Relaxed structures: SrCl2

Films of SrCl2 with (111) faces were cut to different thicknesses. Each has the bulk's composition, and bare surfaces. The in-plane lattice was held at the bulk's, and all atoms relaxed.

The (111) surface of SrCl2 (Fm-3m), 4.0 Å film, relaxed in PBEsol (GPAW):
3
Lattice="4.8805 0 0 -2.4402 4.2266 0 0 0 14.9943" pbc="T T F"
Cl 0 0 6.41
Sr 0 2.818 7.497
Cl 2.44 1.409 8.585

The (111) surface of SrCl2 (Fm-3m), 8.0 Å film, relaxed in PBEsol (GPAW) (doubtful):
6
Lattice="4.8805 0 0 -2.4402 4.2266 0 0 0 18.983" pbc="T T F"
Cl 0 0 6.422
Sr 0 2.818 7.515
Cl 2.44 1.409 8.507
Cl 0 2.818 10.476
Sr 2.44 1.409 11.468
Cl 0 0 12.561

The (111) surface of SrCl2 (Fm-3m), 12.0 Å film, relaxed in PBEsol (GPAW) (doubtful):
9
Lattice="4.8805 0 0 -2.4402 4.2266 0 0 0 22.9717" pbc="T T F"
Cl 0 0 6.412
Sr 0 2.818 7.504
Cl 2.44 1.409 8.497
Cl 0 2.818 10.48
Sr 2.44 1.409 11.486
Cl 0 0 12.492
Cl 2.44 1.409 14.475
Sr 0 0 15.467
Cl 0 2.818 16.56

The (111) surface of SrCl2 (Fm-3m), 16.0 Å film, relaxed in PBEsol (GPAW) (doubtful):
12
Lattice="4.8805 0 0 -2.4402 4.2266 0 0 0 26.9603" pbc="T T F"
Cl 0 0 6.403
Sr 0 2.818 7.495
Cl 2.44 1.409 8.487
Cl 0 2.818 10.469
Sr 2.44 1.409 11.475
Cl 0 0 12.481
Cl 2.44 1.409 14.479
Sr 0 0 15.485
Cl 0 2.818 16.491
Cl 0 0 18.473
Sr 0 2.818 19.465
Cl 2.44 1.409 20.558
